Crystal record: MoNb2N3 (P63/mmc)

MoNb2N3 was derived from TaNb2N3 (P63/mmc; itself made from NbN by substitution) by replacing Ta by Mo.

Method
We optimised the atoms and lattice with plane-wave r2SCAN in our DFT code, keeping the symmetry. For comparison we relaxed it with PBEsol (our DFT code).

Computing times, on virtual CPUs of a shared AMD EPYC server
Method | k-points | One run
r2SCAN (our DFT code) | 13×13×2 | 42 s on 1 CPU
PBEsol (our DFT code) | 13×13×2 | 19 s on 1 CPU
SCAN (VASP) | 13×13×2 | not given
HSE06 (our DFT code) | 12×12×2 | 34 s on 6 CPUs
HISS (our DFT code) | 12×12×2 | 35 s on 6 CPUs
One run is the wall time to compute the 12-atom cell from scratch, at fixed geometry with those k-points, plus any analysis of its bands, orbitals and charges, which differs between methods.

The resistivity is only the part that phonons cause in a perfect, ordered crystal, by the Boltzmann equation with harmonic phonons and no thermal expansion. In tests, half of 74 compounds measured 1.1 to 2 times r2SCAN's value, or 1.2 to 2.1 times PBEsol's, in part from their defects. A quarter measured more, carbides often several times as much, and a few about a third less than was computed. The mean over directions is the inverse of the mean conductivity, and is near a polycrystal's value.

Structure
The crystal is hexagonal (P63/mmc). Its primitive cell in POSCAR format:
MoNb2N3
1.0
2.9483 0 0
-1.4741 2.5533 0
0 0 16.6564
N Nb Mo
6 4 2
Direct
0 0 0
0 0 0.8307
0 0 0.3307
0 0 0.1693
0 0 0.6693
0 0 0.5
0.6667 0.3333 0.0839
0.3333 0.6667 0.9161
0.6667 0.3333 0.4161
0.3333 0.6667 0.5839
0.3333 0.6667 0.25
0.6667 0.3333 0.75

Stability
At 0 K, r2SCAN finds no imaginary vibration in a supercell of 600 atoms, though the machine-learned potential MACE-MPA-0 finds it unstable, with imaginary vibration in a supercell of 48 atoms (down to 59i cm⁻¹).

Properties
Formation energy (eV/atom): r2SCAN gives −0.932, PBEsol gives −0.968
Volume per atom (Å³): r2SCAN gives 10.45, PBEsol gives 10.24
Resistivity from phonons at 300 K (mean over directions), in μΩ cm: r2SCAN gives 50.3, PBEsol gives 30.0
Bulk modulus (GPa): PBEsol gives 350

It has no band gap in r2SCAN, and the states at the Fermi level are mainly Mo d and Nb d. It has none in HSE06 or HISS either. LDA in the program VASP disagrees on the formation energy, giving −1.224 eV/atom.